Relaxed structures: WMoSi4

In WMoSi4, one Mo atom in 4 was replaced by V, Cr or Pb. All runs used one cell of 24 atoms, in which the atoms and the lattice relaxed.

WMoSi4 (Fddd), relaxed in PBEsol (VASP):
{"group": "Fddd", "origin": 2, "cell": {"a": 6.395, "b": 6.4, "c": 15.642}, "sites": [["Mo", "8a", 0.125, 0.125, 0.125], ["Si", "16g", 0.125, 0.125, 0.2922], ["Si", "16g", 0.125, 0.125, 0.4574], ["W", "8b", 0.125, 0.125, 0.625]]}

WMoSi4 (Fddd), relaxed in r2SCAN (GPAW):
{"group": "Fddd", "origin": 2, "cell": {"a": 6.424, "b": 6.427, "c": 15.643}, "sites": [["Mo", "8a", 0.125, 0.125, 0.125], ["Si", "16g", 0.125, 0.125, 0.2924], ["Si", "16g", 0.125, 0.125, 0.4573], ["W", "8b", 0.125, 0.125, 0.625]]}

V substituting for Mo in WMoSi4 (Fddd), 1 in 4, relaxed in PBEsol (VASP):
{"group": "C222", "cell": {"a": 6.375, "b": 15.638, "c": 6.377}, "sites": [["Mo", "2b", 0, 0.5, 0], ["Mo", "4k", 0.25, 0.25, 0.25], ["Si", "4g", 0, 0.1675, 0], ["Si", "4g", 0, 0.3339, 0], ["Si", "4h", 0, 0.165, 0.5], ["Si", "4h", 0, 0.3323, 0.5], ["Si", "8l", 0.2472, 0.0821, 0.2528], ["Si", "8l", 0.2472, 0.0817, 0.7472], ["V", "2d", 0, 0, 0.5], ["W", "2a", 0, 0, 0], ["W", "2c", 0, 0.5, 0.5], ["W", "4k", 0.25, 0.25, 0.7501]]}

Cr substituting for Mo in WMoSi4 (Fddd), 1 in 4, relaxed in PBEsol (VASP):
{"group": "C222", "cell": {"a": 6.372, "b": 15.57, "c": 6.367}, "sites": [["Cr", "2d", 0, 0, 0.5], ["Mo", "2b", 0, 0.5, 0], ["Mo", "4k", 0.25, 0.25, 0.2508], ["Si", "4g", 0, 0.1676, 0], ["Si", "4g", 0, 0.3339, 0], ["Si", "4h", 0, 0.1651, 0.5], ["Si", "4h", 0, 0.3324, 0.5], ["Si", "8l", 0.2464, 0.0814, 0.7465], ["Si", "8l", 0.2465, 0.0818, 0.2535], ["W", "2a", 0, 0, 0], ["W", "2c", 0, 0.5, 0.5], ["W", "4k", 0.25, 0.25, 0.7493]]}

Pb substituting for Mo in WMoSi4 (Fddd), 1 in 4, relaxed in PBEsol (VASP):
{"group": "C222", "cell": {"a": 6.53, "b": 15.833, "c": 6.55}, "sites": [["Mo", "2b", 0, 0.5, 0], ["Mo", "4k", 0.25, 0.25, 0.2438], ["Pb", "2d", 0, 0, 0.5], ["Si", "4g", 0, 0.1654, 0], ["Si", "4g", 0, 0.3293, 0], ["Si", "4h", 0, 0.1777, 0.5], ["Si", "4h", 0, 0.3347, 0.5], ["Si", "8l", 0.2347, 0.4144, 0.7671], ["Si", "8l", 0.2352, 0.4139, 0.2328], ["W", "2a", 0, 0, 0], ["W", "2c", 0, 0.5, 0.5], ["W", "4k", 0.25, 0.25, 0.7549]]}

Pb substituting for Mo in WMoSi4 (Fddd), 1 in 4, relaxed in r2SCAN (GPAW):
{"group": "C222", "cell": {"a": 6.578, "b": 15.764, "c": 6.6}, "sites": [["Mo", "2b", 0, 0.5, 0], ["Mo", "4k", 0.25, 0.25, 0.2437], ["Pb", "2d", 0, 0, 0.5], ["Si", "4g", 0, 0.1655, 0], ["Si", "4g", 0, 0.3295, 0], ["Si", "4h", 0, 0.179, 0.5], ["Si", "4h", 0, 0.3354, 0.5], ["Si", "8l", 0.2339, 0.4149, 0.7684], ["Si", "8l", 0.2344, 0.4145, 0.2316], ["W", "2a", 0, 0, 0], ["W", "2c", 0, 0.5, 0.5], ["W", "4k", 0.25, 0.25, 0.7548]]}
